Relaxed structures: LaNiGa2

Biaxial strain was applied to LaNiGa2 in the (001) plane. Positive strain is tensile. Indices refer to the conventional cell of the ordered crystal (Cmmm). The atoms and the rest of the lattice relaxed, so that the only stress is the imposed one.

LaNiGa2 (Cmmm), relaxed in LDA (VASP):
{"group": "Cmmm", "cell": {"a": 4.158, "b": 17.254, "c": 4.15}, "sites": [["Ga", "2b", 0, 0.5, 0], ["Ga", "2d", 0, 0, 0.5], ["Ga", "4j", 0, 0.2909, 0.5], ["La", "4i", 0, 0.1408, 0], ["Ni", "4j", 0, 0.4283, 0.5]]}

LaNiGa2 (Cmmm), +0.75% biaxial strain in the (001) plane, relaxed in LDA (VASP):
{"group": "Cmmm", "cell": {"a": 4.19, "b": 17.383, "c": 4.123}, "sites": [["Ga", "2b", 0, 0.5, 0], ["Ga", "2d", 0, 0, 0.5], ["Ga", "4j", 0, 0.2911, 0.5], ["La", "4i", 0, 0.1404, 0], ["Ni", "4j", 0, 0.4283, 0.5]]}

LaNiGa2 (Cmmm), +1.5% biaxial strain in the (001) plane, relaxed in LDA (VASP):
{"group": "Cmmm", "cell": {"a": 4.221, "b": 17.512, "c": 4.1}, "sites": [["Ga", "2b", 0, 0.5, 0], ["Ga", "2d", 0, 0, 0.5], ["Ga", "4j", 0, 0.2911, 0.5], ["La", "4i", 0, 0.14, 0], ["Ni", "4j", 0, 0.4282, 0.5]]}

LaNiGa2 (Cmmm), +2.25% biaxial strain in the (001) plane, relaxed in LDA (VASP):
{"group": "Cmmm", "cell": {"a": 4.252, "b": 17.642, "c": 4.077}, "sites": [["Ga", "2b", 0, 0.5, 0], ["Ga", "2d", 0, 0, 0.5], ["Ga", "4j", 0, 0.2911, 0.5], ["La", "4i", 0, 0.1397, 0], ["Ni", "4j", 0, 0.4282, 0.5]]}

LaNiGa2 (Cmmm), +2.25% biaxial strain in the (001) plane, other dimensions held, relaxed in LDA (VASP):
{"group": "Cmmm", "cell": {"a": 4.252, "b": 17.642, "c": 4.15}, "sites": [["Ga", "2b", 0, 0.5, 0], ["Ga", "2d", 0, 0, 0.5], ["Ga", "4j", 0, 0.2915, 0.5], ["La", "4i", 0, 0.1398, 0], ["Ni", "4j", 0, 0.4288, 0.5]]}
